Relaxed structures: Pt2AgCu5

Biaxial strain was applied to Pt2AgCu5 in the (010) plane. Positive strain is tensile. The atoms and the rest of the lattice relaxed, so that the only stress is the imposed one.

Pt2AgCu5 (Cmmm), -1.5% biaxial strain in the (010) plane, relaxed in PBEsol (VASP):
{"group": "Cmmm", "cell": {"a": 7.122, "b": 7.753, "c": 3.732}, "sites": [["Ag", "2c", 0, 0.5, 0.5], ["Cu", "2d", 0, 0, 0.5], ["Cu", "4f", 0.25, 0.25, 0.5], ["Cu", "4g", 0.2471, 0, 0], ["Pt", "4i", 0, 0.2399, 0]]}

Pt2AgCu5 (Cmmm), -0.75% biaxial strain in the (010) plane, relaxed in PBEsol (VASP):
{"group": "Cmmm", "cell": {"a": 7.176, "b": 7.671, "c": 3.76}, "sites": [["Ag", "2c", 0, 0.5, 0.5], ["Cu", "2d", 0, 0, 0.5], ["Cu", "4f", 0.25, 0.25, 0.5], ["Cu", "4g", 0.2486, 0, 0], ["Pt", "4i", 0, 0.2391, 0]]}

Pt2AgCu5 (Cmmm), +0.75% biaxial strain in the (010) plane, relaxed in PBEsol (VASP):
{"group": "Cmmm", "cell": {"a": 7.285, "b": 7.506, "c": 3.817}, "sites": [["Ag", "2c", 0, 0.5, 0.5], ["Cu", "2d", 0, 0, 0.5], ["Cu", "4f", 0.25, 0.25, 0.5], ["Cu", "4g", 0.2482, 0.5, 0], ["Pt", "4i", 0, 0.2372, 0]]}

Pt2AgCu5 (Cmmm), +1.5% biaxial strain in the (010) plane, relaxed in PBEsol (VASP):
{"group": "Cmmm", "cell": {"a": 7.339, "b": 7.427, "c": 3.845}, "sites": [["Ag", "2c", 0, 0.5, 0.5], ["Cu", "2d", 0, 0, 0.5], ["Cu", "4f", 0.25, 0.25, 0.5], ["Cu", "4g", 0.2466, 0.5, 0], ["Pt", "4i", 0, 0.2361, 0]]}

Pt2AgCu5 (Cmmm), +1.5% biaxial strain in the (010) plane, other dimensions held, relaxed in PBEsol (VASP):
{"group": "Cmmm", "cell": {"a": 7.339, "b": 7.587, "c": 3.845}, "sites": [["Ag", "2c", 0, 0.5, 0.5], ["Cu", "2d", 0, 0, 0.5], ["Cu", "4f", 0.25, 0.25, 0.5], ["Cu", "4g", 0.2487, 0.5, 0], ["Pt", "4i", 0, 0.2372, 0]]}
